Relaxed structures: TiMoSi2

Films of TiMoSi2 with (010) faces were cut to different thicknesses. Each has the bulk's composition, and bare surfaces. Indices refer to the conventional cell of the ordered crystal (Amm2). On the hexagonal axes of the simpler crystal in which Ti and Mo aren't told apart, (010) is of the type {11-20}. The in-plane lattice was held at the bulk's, and all atoms relaxed.

The (010) surface of TiMoSi2 (P-6m2), 4.4 Å film, relaxed in PBEsol (GPAW):
12
Lattice="7.8648 0 0 0 5.0664 0 0 0 15.9169" pbc="T T F"
Ti 3.932 2.776 6.645
Si 1.937 4.407 6.616
Si 5.927 4.407 6.616
Mo 0 2.775 6.789
Mo 0 0.13 7.958
Ti 3.932 0.066 7.958
Si 1.978 1.725 7.958
Si 5.887 1.725 7.958
Mo 0 2.775 9.128
Ti 3.932 2.776 9.272
Si 1.937 4.407 9.3
Si 5.927 4.407 9.3

The (010) surface of TiMoSi2 (P-6m2), 5.8 Å film, relaxed in PBEsol (GPAW):
16
Lattice="7.8648 0 0 0 5.0664 0 0 0 17.3753" pbc="T T F"
Ti 3.932 2.767 6.506
Mo 0 2.869 6.637
Si 1.972 4.342 6.755
Si 5.893 4.342 6.755
Si 1.909 1.779 7.728
Si 5.956 1.779 7.728
Mo 0 0.148 7.999
Ti 3.932 0.185 8.037
Ti 3.932 2.718 9.339
Mo 0 2.682 9.376
Si 1.909 4.312 9.647
Si 5.956 4.312 9.647
Si 1.972 1.808 10.62
Si 5.893 1.808 10.62
Mo 0 0.335 10.739
Ti 3.932 0.233 10.869

The (010) surface of TiMoSi2 (P-6m2), 7.3 Å film, relaxed in PBEsol (GPAW):
20
Lattice="7.8648 0 0 0 5.0664 0 0 0 18.8338" pbc="T T F"
Ti 3.932 2.763 6.533
Si 1.964 4.362 6.626
Si 5.9 4.362 6.626
Mo 0 2.877 6.672
Si 1.922 1.824 7.839
Si 5.943 1.824 7.839
Mo 0 0.124 7.944
Ti 3.932 0.154 7.972
Mo 0 2.634 9.417
Ti 3.932 2.661 9.417
Si 1.894 4.357 9.417
Si 5.971 4.357 9.417
Mo 0 0.124 10.889
Ti 3.932 0.154 10.861
Si 1.922 1.824 10.995
Si 5.943 1.824 10.995
Mo 0 2.877 12.162
Si 1.964 4.362 12.208
Si 5.9 4.362 12.208
Ti 3.932 2.763 12.3

The (010) surface of TiMoSi2 (P-6m2), 8.8 Å film, relaxed in PBEsol (GPAW):
24
Lattice="7.8648 0 0 0 5.0664 0 0 0 20.2922" pbc="T T F"
Ti 3.932 2.772 6.509
Mo 0 2.899 6.634
Si 1.977 4.36 6.673
Si 5.887 4.36 6.673
Si 1.919 1.823 7.788
Si 5.946 1.823 7.788
Mo 0 0.131 7.955
Ti 3.932 0.176 8.014
Mo 0 2.644 9.375
Ti 3.932 2.682 9.395
Si 1.897 4.354 9.496
Si 5.968 4.354 9.496
Si 1.897 1.821 10.796
Si 5.968 1.821 10.796
Mo 0 0.111 10.917
Ti 3.932 0.149 10.897
Mo 0 2.664 12.337
Ti 3.932 2.709 12.278
Si 1.919 4.356 12.505
Si 5.946 4.356 12.505
Si 1.977 1.826 13.619
Si 5.887 1.826 13.619
Mo 0 0.366 13.659
Ti 3.932 0.239 13.783
